Relaxed structures: Hg3S2Se

In Hg3S2Se, every Hg atom was replaced by Zn, Cd or Pb. Each began in the structure of Hg3S2Se, and the atoms and the lattice relaxed within its symmetry.

Hg3S2Se (Cmc21), relaxed in PBEsol:
{"group": "Cmc2_1", "cell": {"a": 12.65, "b": 7.3, "c": 6.881}, "sites": [["Hg", "4a", 0, 0.1776, 0.999], ["Hg", "8b", 0.1716, 0.3379, 0.5167], ["S", "8b", 0.1685, 0.3353, 0.8876], ["Se", "4a", 0, 0.1696, 0.3862]]}

Hg3S2Se (Cmc21), relaxed in HSE06:
{"group": "Cmc2_1", "cell": {"a": 12.746, "b": 7.358, "c": 6.931}, "sites": [["Hg", "4a", 0, 0.1769, 0.9991], ["Hg", "8b", 0.1713, 0.3377, 0.5162], ["S", "8b", 0.1684, 0.3352, 0.8879], ["Se", "4a", 0, 0.1694, 0.3865]]}

Zn3S2Se (Cmc21), relaxed in PBEsol:
{"group": "Cmc2_1", "cell": {"a": 11.54, "b": 6.66, "c": 6.312}, "sites": [["S", "8b", 0.1686, 0.3354, 0.8863], ["Se", "4a", 0, 0.1699, 0.3857], ["Zn", "4a", 0, 0.1792, 0.0002], ["Zn", "8b", 0.1726, 0.3389, 0.5177]]}

Zn3S2Se (Cmc21), relaxed in HSE06:
{"group": "Cmc2_1", "cell": {"a": 11.694, "b": 6.749, "c": 6.385}, "sites": [["S", "8b", 0.1685, 0.3353, 0.8866], ["Se", "4a", 0, 0.1698, 0.386], ["Zn", "4a", 0, 0.1786, 0.0004], ["Zn", "8b", 0.1724, 0.3387, 0.5171]]}

Cd3S2Se (Cmc21), relaxed in HSE06:
{"group": "Cmc2_1", "cell": {"a": 12.686, "b": 7.322, "c": 6.876}, "sites": [["Cd", "4a", 0, 0.177, 0.0001], ["Cd", "8b", 0.1717, 0.3382, 0.5159], ["S", "8b", 0.1684, 0.335, 0.8875], ["Se", "4a", 0, 0.1697, 0.387]]}

Pb3S2Se (Cmcm), unstable to distortion according to a learned potential, relaxed in PBEsol (doubtful):
{"group": "Cmcm", "cell": {"a": 13.813, "b": 9.328, "c": 6.011}, "sites": [["Pb", "4c", 0, 0.1676, 0.75], ["Pb", "8g", 0.1712, 0.344, 0.25], ["S", "8g", 0.1679, 0.3372, 0.75], ["Se", "4c", 0, 0.1615, 0.25]]}

Pb3S2Se (Cmc21), held on the lattice of Hg3S2Se, relaxed in PBEsol:
{"group": "Cmc2_1", "cell": {"a": 12.65, "b": 7.3, "c": 6.881}, "sites": [["Pb", "4a", 0, 0.0867, 0.8926], ["Pb", "8b", 0.1503, 0.3635, 0.6181], ["S", "8b", 0.2123, 0.0468, 0.4145], ["Se", "4a", 0, 0.3135, 0.236]]}

Pb3S2Se (Cmc21), held on the lattice of Hg3S2Se, relaxed in r2SCAN:
{"group": "Cmc2_1", "cell": {"a": 12.762, "b": 7.359, "c": 6.946}, "sites": [["Pb", "4a", 0, 0.0878, 0.882], ["Pb", "8b", 0.1534, 0.3709, 0.6266], ["S", "8b", 0.2112, 0.0477, 0.4206], ["Se", "4a", 0, 0.3112, 0.2174]]}

Pb3S2Se (Cmc21), held on the lattice of Hg3S2Se, relaxed in HSE06:
{"group": "Cmc2_1", "cell": {"a": 12.745, "b": 7.358, "c": 6.931}, "sites": [["Pb", "4a", 0, 0.0896, 0.8866], ["Pb", "8b", 0.1536, 0.3703, 0.6237], ["S", "8b", 0.2115, 0.0469, 0.4193], ["Se", "4a", 0, 0.3113, 0.2211]]}
